Orthorhombic Co3Ag from first principles

The starting structure is that of Au3In (Pmmn), with Au replaced by Co and In replaced by Ag.

PBEsol: plane-wave DFT (Quantum ESPRESSO), gave the structure
PET-OMat-S: machine-learned potential, relaxed for itself
LDA (VWN): all-electron DFT (FLEUR), at the PBEsol geometry

Computing times, on virtual CPUs of a shared server
Method | k-points | One run
PBEsol (Quantum ESPRESSO) | 9×7×8 | 5.6 min on 16 CPUs
LDA (VWN) (FLEUR) | 9×7×8 | not given
PET-OMat-S | n/a | under 1 s on 1 CPU
One run is the wall time to compute the 8-atom cell from scratch, at fixed geometry with those k-points, plus any analysis of its bands, orbitals and charges, which differs between methods.

The density of states is a broadened average over interpolated bands, and can be 20% or more from the value at the Fermi level itself. Bulk Co3Ag was computed with parallel spins. At its relaxed geometry under PBEsol, the lower of two antiparallel starts ends about 65 meV per magnetic atom higher, and no other order was tried.

The crystal is orthorhombic (Pmmn). Its primitive cell in extended XYZ format, in Å:
8
Lattice="4.1156 0 0 0 5.1225 0 0 0 4.5747" pbc="T T T"
Co 0 2.561 3.221
Co 2.058 0 1.354
Co 0 3.848 0.677
Co 2.058 3.836 3.898
Co 0 1.275 0.677
Co 2.058 1.287 3.898
Ag 2.058 2.561 1.626
Ag 0 0 2.949

Formation energy (eV/atom): PBEsol gives 0.329, PET-OMat-S gives 0.310
Spin moment per atom (μB): PBEsol gives 1.32, LDA (VWN) gives 1.24
Volume per atom (Å³): PBEsol gives 12.06, PET-OMat-S gives 12.69
Bulk modulus (GPa): PET-OMat-S gives 147
Density of states at E_F (states/eV per atom): PBEsol gives 1.08, LDA (VWN) gives 1.18

It has no band gap in PBEsol, and the states at the Fermi level are mainly Co d.

At 0 K, PET-OMat-S finds no imaginary vibration in a supercell of 64 atoms. In PBEsol it is unstable against its elements.